Relaxed structures: CsAuO

In CsAuO, every Au atom was replaced by Cu or Ag. Each began in the structure of CsAuO, and the atoms and the lattice relaxed within its symmetry.

CsAuO (I4/mmm), relaxed in BEEF-vdW (VASP):
{"group": "I4/mmm", "cell": {"a": 10.483, "c": 6.36}, "sites": [["Au", "8h", 0.1446, 0.1446, 0.5], ["Cs", "8i", 0, 0.3004, 0], ["O", "8j", 0, 0.2795, 0.5]]}

CsAuO (I4/mmm), relaxed in r2SCAN+D4 (our DFT code):
{"group": "I4/mmm", "cell": {"a": 10.167, "c": 6.176}, "sites": [["Au", "8h", 0.146, 0.146, 0.5], ["Cs", "8i", 0, 0.2995, 0], ["O", "8j", 0, 0.282, 0.5]]}

CsAuO (I4/mmm), relaxed in CAM-B3LYP (our DFT code):
{"group": "I4/mmm", "cell": {"a": 10.397, "c": 6.262}, "sites": [["Au", "8h", 0.1443, 0.1443, 0.5], ["Cs", "8i", 0, 0.3056, 0], ["O", "8j", 0, 0.2761, 0.5]]}

CsAuO (I4/mmm), relaxed in optB88-vdW (CP2K):
{"group": "I4/mmm", "cell": {"a": 10.279, "c": 6.234}, "sites": [["Au", "8h", 0.1463, 0.1463, 0.5], ["Cs", "8i", 0, 0.298, 0], ["O", "8j", 0, 0.283, 0.5]]}

CsCuO (I4/mmm), relaxed in HSE06 (our DFT code):
{"group": "I4/mmm", "cell": {"a": 9.836, "c": 6.205}, "sites": [["Cs", "8i", 0, 0.3017, 0], ["Cu", "8h", 0.1324, 0.1324, 0.5], ["O", "8j", 0, 0.2627, 0.5]]}

CsCuO (I4/mmm), relaxed in PBEsol (our DFT code):
{"group": "I4/mmm", "cell": {"a": 9.623, "c": 6.134}, "sites": [["Cs", "8i", 0, 0.2985, 0], ["Cu", "8h", 0.1326, 0.1326, 0.5], ["O", "8j", 0, 0.2667, 0.5]]}

CsCuO (I4/mmm), relaxed in r2SCAN (our DFT code):
{"group": "I4/mmm", "cell": {"a": 9.739, "c": 6.193}, "sites": [["Cs", "8i", 0, 0.2991, 0], ["Cu", "8h", 0.1318, 0.1318, 0.5], ["O", "8j", 0, 0.2641, 0.5]]}

CsCuO (I4/mmm), relaxed in r2SCAN+D4 (our DFT code):
{"group": "I4/mmm", "cell": {"a": 9.696, "c": 6.167}, "sites": [["Cs", "8i", 0, 0.2984, 0], ["Cu", "8h", 0.1322, 0.1322, 0.5], ["O", "8j", 0, 0.265, 0.5]]}

CsCuO (I4/mmm), relaxed in CAM-B3LYP (our DFT code):
{"group": "I4/mmm", "cell": {"a": 9.898, "c": 6.23}, "sites": [["Cs", "8i", 0, 0.3032, 0], ["Cu", "8h", 0.1328, 0.1328, 0.5], ["O", "8j", 0, 0.2609, 0.5]]}

CsCuO (I4/mmm), relaxed in optB88-vdW (CP2K):
{"group": "I4/mmm", "cell": {"a": 9.809, "c": 6.236}, "sites": [["Cs", "8i", 0, 0.2968, 0], ["Cu", "8h", 0.1341, 0.1341, 0.5], ["O", "8j", 0, 0.2673, 0.5]]}

CsAgO (I4/mmm), relaxed in HSE06 (our DFT code):
{"group": "I4/mmm", "cell": {"a": 10.358, "c": 6.213}, "sites": [["Ag", "8h", 0.1412, 0.1412, 0.5], ["Cs", "8i", 0, 0.309, 0], ["O", "8j", 0, 0.2803, 0.5]]}

CsAgO (I4/mmm), relaxed in BEEF-vdW (VASP):
{"group": "I4/mmm", "cell": {"a": 10.546, "c": 6.347}, "sites": [["Ag", "8h", 0.1411, 0.1411, 0.5], ["Cs", "8i", 0, 0.307, 0], ["O", "8j", 0, 0.2818, 0.5]]}

CsAgO (I4/mmm), relaxed in r2SCAN+D4 (our DFT code):
{"group": "I4/mmm", "cell": {"a": 10.208, "c": 6.161}, "sites": [["Ag", "8h", 0.1421, 0.1421, 0.5], ["Cs", "8i", 0, 0.3055, 0], ["O", "8j", 0, 0.2839, 0.5]]}

CsAgO (I4/mmm), relaxed in CAM-B3LYP (our DFT code):
{"group": "I4/mmm", "cell": {"a": 10.443, "c": 6.231}, "sites": [["Ag", "8h", 0.1414, 0.1414, 0.5], ["Cs", "8i", 0, 0.3116, 0], ["O", "8j", 0, 0.2785, 0.5]]}

CsAgO (I4/mmm), relaxed in optB88-vdW (CP2K):
{"group": "I4/mmm", "cell": {"a": 10.34, "c": 6.224}, "sites": [["Ag", "8h", 0.1429, 0.1429, 0.5], ["Cs", "8i", 0, 0.3042, 0], ["O", "8j", 0, 0.2851, 0.5]]}

CsAgO (I4/mmm), held on the lattice of CsAuO, relaxed in HSE06 (our DFT code):
{"group": "I4/mmm", "cell": {"a": 10.309, "c": 6.237}, "sites": [["Ag", "8h", 0.1417, 0.1417, 0.5], ["Cs", "8i", 0, 0.309, 0], ["O", "8j", 0, 0.2816, 0.5]]}

CsAgO (I4/mmm), held on the lattice of CsAuO, relaxed in PBEsol (our DFT code):
{"group": "I4/mmm", "cell": {"a": 10.089, "c": 6.148}, "sites": [["Ag", "8h", 0.1424, 0.1424, 0.5], ["Cs", "8i", 0, 0.3047, 0], ["O", "8j", 0, 0.2851, 0.5]]}

CsAgO (I4/mmm), held on the lattice of CsAuO, relaxed in r2SCAN (our DFT code):
{"group": "I4/mmm", "cell": {"a": 10.218, "c": 6.209}, "sites": [["Ag", "8h", 0.142, 0.142, 0.5], ["Cs", "8i", 0, 0.3055, 0], ["O", "8j", 0, 0.2839, 0.5]]}

CsAgO (I4/mmm), held on the lattice of CsAuO, relaxed in r2SCAN+D4 (our DFT code):
{"group": "I4/mmm", "cell": {"a": 10.167, "c": 6.176}, "sites": [["Ag", "8h", 0.1425, 0.1425, 0.5], ["Cs", "8i", 0, 0.3044, 0], ["O", "8j", 0, 0.2849, 0.5]]}

CsAgO (I4/mmm), held on the lattice of CsAuO, relaxed in CAM-B3LYP (our DFT code):
{"group": "I4/mmm", "cell": {"a": 10.394, "c": 6.264}, "sites": [["Ag", "8h", 0.1419, 0.1419, 0.5], ["Cs", "8i", 0, 0.3111, 0], ["O", "8j", 0, 0.2798, 0.5]]}

CsAgO (I4/mmm), held on the lattice of CsAuO, relaxed in optB88-vdW (CP2K):
{"group": "I4/mmm", "cell": {"a": 10.277, "c": 6.237}, "sites": [["Ag", "8h", 0.1434, 0.1434, 0.5], ["Cs", "8i", 0, 0.3025, 0], ["O", "8j", 0, 0.2864, 0.5]]}
